Relaxed structures: Zr2ZnIn

In Zr2ZnIn, every Zn atom was replaced by Mg, Al or Ag. Each began in the structure of Zr2ZnIn, and the atoms and the lattice relaxed within its symmetry.

Zr2ZnIn (Pmmm), relaxed in GAM (VASP):
{"group": "Pmmm", "cell": {"a": 3.186, "b": 4.116, "c": 6.354}, "sites": [["In", "1h", 0.5, 0.5, 0.5], ["Zn", "1f", 0.5, 0.5, 0], ["Zr", "2q", 0, 0, 0.2398]]}

Zr2ZnIn (Pmmm), relaxed in LDA (VASP):
{"group": "Pmmm", "cell": {"a": 3.086, "b": 4.07, "c": 6.057}, "sites": [["In", "1h", 0.5, 0.5, 0.5], ["Zn", "1f", 0.5, 0.5, 0], ["Zr", "2q", 0, 0, 0.2384]]}

Zr2ZnIn (Pmmm), relaxed in LAK (VASP):
{"group": "Pmmm", "cell": {"a": 3.191, "b": 4.174, "c": 6.414}, "sites": [["In", "1h", 0.5, 0.5, 0.5], ["Zn", "1f", 0.5, 0.5, 0], ["Zr", "2q", 0, 0, 0.2385]]}

Zr2ZnIn (Pmmm), relaxed in HSE06 (our DFT code):
{"group": "Pmmm", "cell": {"a": 3.179, "b": 4.169, "c": 6.105}, "sites": [["In", "1h", 0.5, 0.5, 0.5], ["Zn", "1f", 0.5, 0.5, 0], ["Zr", "2q", 0, 0, 0.2409]]}

Zr2ZnIn (Pmmm), relaxed in HISS (our DFT code):
{"group": "Pmmm", "cell": {"a": 3.181, "b": 4.155, "c": 6.104}, "sites": [["In", "1h", 0.5, 0.5, 0.5], ["Zn", "1f", 0.5, 0.5, 0], ["Zr", "2q", 0, 0, 0.2414]]}

Zr2MgIn (Pmmm), relaxed in PBEsol (our DFT code):
{"group": "Pmmm", "cell": {"a": 3.18, "b": 4.343, "c": 6.151}, "sites": [["In", "1h", 0.5, 0.5, 0.5], ["Mg", "1f", 0.5, 0.5, 0], ["Zr", "2q", 0, 0, 0.2502]]}

Zr2MgIn (Pmmm), relaxed in LDA (VASP):
{"group": "Pmmm", "cell": {"a": 3.158, "b": 4.306, "c": 6.071}, "sites": [["In", "1h", 0.5, 0.5, 0.5], ["Mg", "1f", 0.5, 0.5, 0], ["Zr", "2q", 0, 0, 0.2498]]}

Zr2MgIn (Pmmm), relaxed in LAK (VASP):
{"group": "Pmmm", "cell": {"a": 3.288, "b": 4.347, "c": 6.428}, "sites": [["In", "1h", 0.5, 0.5, 0.5], ["Mg", "1f", 0.5, 0.5, 0], ["Zr", "2q", 0, 0, 0.2508]]}

Zr2MgIn (Pmmm), relaxed in HSE06 (our DFT code):
{"group": "Pmmm", "cell": {"a": 3.253, "b": 4.284, "c": 6.264}, "sites": [["In", "1h", 0.5, 0.5, 0.5], ["Mg", "1f", 0.5, 0.5, 0], ["Zr", "2q", 0, 0, 0.2524]]}

Zr2MgIn (Pmmm), relaxed in HISS (our DFT code):
{"group": "Pmmm", "cell": {"a": 3.261, "b": 4.249, "c": 6.303}, "sites": [["In", "1h", 0.5, 0.5, 0.5], ["Mg", "1f", 0.5, 0.5, 0], ["Zr", "2q", 0, 0, 0.253]]}

Zr2AlIn (Pmmm), relaxed in LDA (VASP):
{"group": "Pmmm", "cell": {"a": 3.048, "b": 4.234, "c": 6.071}, "sites": [["Al", "1f", 0.5, 0.5, 0], ["In", "1h", 0.5, 0.5, 0.5], ["Zr", "2q", 0, 0, 0.2428]]}

Zr2AlIn (Pmmm), relaxed in LAK (VASP):
{"group": "Pmmm", "cell": {"a": 3.137, "b": 4.371, "c": 6.274}, "sites": [["Al", "1f", 0.5, 0.5, 0], ["In", "1h", 0.5, 0.5, 0.5], ["Zr", "2q", 0, 0, 0.2414]]}

Zr2AlIn (Pmmm), relaxed in HSE06 (our DFT code):
{"group": "Pmmm", "cell": {"a": 3.082, "b": 4.344, "c": 6.132}, "sites": [["Al", "1f", 0.5, 0.5, 0], ["In", "1h", 0.5, 0.5, 0.5], ["Zr", "2q", 0, 0, 0.2429]]}

Zr2AlIn (Pmmm), relaxed in HISS (our DFT code):
{"group": "Pmmm", "cell": {"a": 3.078, "b": 4.343, "c": 6.125}, "sites": [["Al", "1f", 0.5, 0.5, 0], ["In", "1h", 0.5, 0.5, 0.5], ["Zr", "2q", 0, 0, 0.2433]]}

Zr2AgIn (Pmmm), relaxed in PBEsol (our DFT code):
{"group": "Pmmm", "cell": {"a": 3.186, "b": 4.298, "c": 5.887}, "sites": [["Ag", "1f", 0.5, 0.5, 0], ["In", "1h", 0.5, 0.5, 0.5], ["Zr", "2q", 0, 0, 0.2456]]}

Zr2AgIn (Pmmm), relaxed in GAM (VASP):
{"group": "Pmmm", "cell": {"a": 3.189, "b": 4.33, "c": 6.286}, "sites": [["Ag", "1f", 0.5, 0.5, 0], ["In", "1h", 0.5, 0.5, 0.5], ["Zr", "2q", 0, 0, 0.2484]]}

Zr2AgIn (Pmmm), relaxed in LDA (VASP):
{"group": "Pmmm", "cell": {"a": 3.164, "b": 4.264, "c": 5.813}, "sites": [["Ag", "1f", 0.5, 0.5, 0], ["In", "1h", 0.5, 0.5, 0.5], ["Zr", "2q", 0, 0, 0.2452]]}

Zr2AgIn (Pmmm), relaxed in LAK (VASP):
{"group": "Pmmm", "cell": {"a": 3.287, "b": 4.394, "c": 6.165}, "sites": [["Ag", "1f", 0.5, 0.5, 0], ["In", "1h", 0.5, 0.5, 0.5], ["Zr", "2q", 0, 0, 0.2484]]}

Zr2AgIn (Pmmm), relaxed in HSE06 (our DFT code):
{"group": "Pmmm", "cell": {"a": 3.276, "b": 4.304, "c": 5.931}, "sites": [["Ag", "1f", 0.5, 0.5, 0], ["In", "1h", 0.5, 0.5, 0.5], ["Zr", "2q", 0, 0, 0.247]]}

Zr2AgIn (Pmmm), relaxed in HISS (our DFT code):
{"group": "Pmmm", "cell": {"a": 3.278, "b": 4.295, "c": 5.938}, "sites": [["Ag", "1f", 0.5, 0.5, 0], ["In", "1h", 0.5, 0.5, 0.5], ["Zr", "2q", 0, 0, 0.2475]]}

Zr2MgIn (Pmmm), held on the lattice of Zr2ZnIn, relaxed in r2SCAN (our DFT code):
{"group": "Pmmm", "cell": {"a": 3.131, "b": 4.133, "c": 6.236}, "sites": [["In", "1h", 0.5, 0.5, 0.5], ["Mg", "1f", 0.5, 0.5, 0], ["Zr", "2q", 0, 0, 0.2501]]}

Zr2MgIn (Pmmm), held on the lattice of Zr2ZnIn, relaxed in PBEsol (our DFT code):
{"group": "Pmmm", "cell": {"a": 3.105, "b": 4.106, "c": 6.13}, "sites": [["In", "1h", 0.5, 0.5, 0.5], ["Mg", "1f", 0.5, 0.5, 0], ["Zr", "2q", 0, 0, 0.2494]]}

Zr2MgIn (Pmmm), held on the lattice of Zr2ZnIn, relaxed in LDA (VASP):
{"group": "Pmmm", "cell": {"a": 3.086, "b": 4.069, "c": 6.057}, "sites": [["In", "1h", 0.5, 0.5, 0.5], ["Mg", "1f", 0.5, 0.5, 0], ["Zr", "2q", 0, 0, 0.249]]}

Zr2MgIn (Pmmm), held on the lattice of Zr2ZnIn, relaxed in LAK (VASP):
{"group": "Pmmm", "cell": {"a": 3.191, "b": 4.174, "c": 6.414}, "sites": [["In", "1h", 0.5, 0.5, 0.5], ["Mg", "1f", 0.5, 0.5, 0], ["Zr", "2q", 0, 0, 0.2493]]}

Zr2MgIn (Pmmm), held on the lattice of Zr2ZnIn, relaxed in HSE06 (our DFT code):
{"group": "Pmmm", "cell": {"a": 3.177, "b": 4.17, "c": 6.108}, "sites": [["In", "1h", 0.5, 0.5, 0.5], ["Mg", "1f", 0.5, 0.5, 0], ["Zr", "2q", 0, 0, 0.2504]]}

Zr2MgIn (Pmmm), held on the lattice of Zr2ZnIn, relaxed in HISS (our DFT code):
{"group": "Pmmm", "cell": {"a": 3.182, "b": 4.154, "c": 6.105}, "sites": [["In", "1h", 0.5, 0.5, 0.5], ["Mg", "1f", 0.5, 0.5, 0], ["Zr", "2q", 0, 0, 0.2511]]}
